Relaxed structures: GaAl2P2As

In GaAl2P2As, every As atom was replaced by N or Sb. Each began in the structure of GaAl2P2As, and the atoms and the lattice relaxed within its symmetry.

GaAl2P2N (I-4m2), relaxed in PBEsol (VASP):
{"group": "I-4m2", "cell": {"a": 3.646, "c": 14.726}, "sites": [["Al", "4e", 0, 0, 0.3073], ["Ga", "2a", 0, 0, 0], ["N", "2c", 0, 0.5, 0.25], ["P", "4f", 0, 0.5, 0.5955]]}

GaAl2P2Sb (I-4m2), held on the lattice of GaAl2P2As, relaxed in PBEsol (VASP):
{"group": "I-4m2", "cell": {"a": 3.912, "c": 16.584}, "sites": [["Al", "4e", 0, 0, 0.3473], ["Ga", "2a", 0, 0, 0], ["P", "4f", 0, 0.5, 0.5765], ["Sb", "2c", 0, 0.5, 0.25]]}
